Orthorhombic ZrUS2Se2 from first principles

ZrUS2Se2 was modelled from USSe (Pnma) by replacing 50% of the U by Zr in an ordered pattern.

Method
Structure relaxed by PBEsol in our DFT code. Also run on that structure: r2SCAN+SOC (VASP).

Computing times, on virtual CPUs of a shared AMD EPYC server
Method | k-points | One run
PBEsol (our DFT code) | 5×8×4 | 1.8 min on 6 CPUs
r2SCAN (our DFT code) | 5×8×4 | 89 s on 8 CPUs
r2SCAN+SOC (VASP) | 5×8×4 | not given
mBEEF (VASP) | 5×8×4 | not given
HSE06 (our DFT code) | 5×8×4 | 34 min on 16 CPUs
HSE12s (our DFT code) | 5×8×4 | 32 min on 16 CPUs
One run is the wall time to compute the 12-atom cell from scratch, at fixed geometry with those k-points, plus any analysis of its bands, orbitals and charges, which differs between methods.

The formation energy's elemental references include the S8 molecule. In compounds of U, Np and Pu the orbital moment opposes the spin and is usually the larger, so a spin moment doesn't compare with a measured moment. Several 5f metals to which DFT gives moments, such as δ-Pu and UAl2, really have no magnetic order. Spin-orbit coupling is strong in a 5f shell, and a method leaves it out unless its name or settings say otherwise. PBEsol: Without a Hubbard U, the 5f levels lie too near the Fermi level, and PBEsol's volumes for magnetic 5f compounds are typically 4 to 5% below the measured ones. r2SCAN+SOC: A partly filled 5f shell can settle in one of several states, which need not be the lowest, nor the same in every cell. Bulk ZrUS2Se2 was computed with parallel spins. At its relaxed geometry under PBEsol, the lower of two antiparallel starts ends about 60 meV per magnetic atom higher, and no other order was tried.

Structure
Orthorhombic, Pmn21 (No. 31), with a = 3.923 Å, b = 7.231 Å, c = 8.264 Å
S 2a (0, 0.117, 0.569), 2a (0, 0.604, 0.935)
Se 2a (0, 0.706, 0.342), 2a (0, 0.228, 0.157)
Zr 2a (0, 0.477, 0.633)
U 2a (0, 0.981, 0.865)

Properties
Property | Method and value
Formation energy (eV/atom) | PBEsol gives −1.331
Spin moment per atom (μB) | PBEsol gives 0.32, r2SCAN+SOC gives 0.32
Volume per atom (Å³) | PBEsol gives 19.53

It has no band gap in PBEsol, and the states at the Fermi level are mainly U f. r2SCAN in our DFT code disagrees on the band gap, giving 0.29 eV.

Stability
At 0 K, the machine-learned potential MACE-MPA-0 finds no imaginary vibration in a supercell of 24 atoms. Its PBEsol energy of mixing from USSe and ZrSSe in the Pnma structure is +38 meV/atom.